HoCo4C (P6/mmm)

The starting structure is that of TmNi4B (P6/mmm), with Tm replaced by Ho, Ni replaced by Co, and B replaced by C.

VASP relaxed the atoms and the lattice in PBE, with PBE PAW potentials (C, Co, Ho_3), a 520 eV cutoff, Gaussian smearing of 0.1 eV and 6×6×4 k-points along the computed cell's own vectors. The spins are collinear and spin–orbit coupling is left out, so no moment has an orbital part. An atom's moment is the part within a sphere round it, so the atoms' moments needn't add up to the cell's. In a test, such moments on V to Ni lay typically 0.2 to 0.4 μB from measured ordered moments. In a test, a search of spin orders like the one below ended with antiparallel spins for three in four known antiferromagnets, and with parallel ones for seven in eight ferromagnets.

Computing times, on virtual CPUs of a shared Intel Xeon server
Method | k-points | Work | Runs | Total CPU time
PBE (VASP) | 6×6×4 | 1 cell of 12 atoms, relaxed | 6 | 6.6 h
A total includes any relaxation, mostly from another method's geometry, and further runs for band edges, spin states, other properties or references, whose cells and meshes can differ.

The 4f electrons of Ho are frozen in the core, as in Ho³⁺, so no computed moment includes theirs. By Hund's rules the free ion has 10 μB, from spin and orbit together, and a crystal's field can lower that. The PBE formation energy is against the pure elements, each relaxed by the same method, and has no fitted corrections. In a test on known compounds, such values lay typically 0.05 eV per atom from measured enthalpies, and over 0.18 in one case of ten. It doesn't show whether the crystal is stable against other compounds.

Net spin moment of the 12-atom cell, without the 4f electrons of Ho: PBE gives 5.68 μB
Formation energy: PBE gives −0.174 eV/atom
Volume: PBE gives 11.96 Å³ per atom

In PBE the state given has parallel spins, and no gap or one of under 0.1 eV. Its spins started with sizes of 2.5 μB on Co. The crystal was first relaxed from a start with parallel spins, and two other patterns of signs were then tried at that geometry. The first state is the one given. The nearest other had antiparallel spins that cancel, and lay 14 meV per atom of Co above it. An order that wasn't tried may lie lower. The relaxation kept the symmetry of the atoms and their starting spins. Any distortions of under 0.02 Å were then averaged out.

The crystal is hexagonal, P6/mmm (No. 191), with a = 4.984 Å, c = 6.671 Å. These and the sites are of the conventional cell, and the computed one has 12 atoms.

Element | Site | Position | Spin moment in PBE, without the 4f electrons of Ho (μB)
C | 2d | 1/3, 2/3, 1/2 | −0.02
Co | 6i | 0, 1/2, 0.3018 | 0.48
Co | 2c | 1/3, 2/3, 0 | 1.63
Ho | 1b | 0, 0, 1/2 | −0.16
Ho | 1a | 0, 0, 0 | −0.17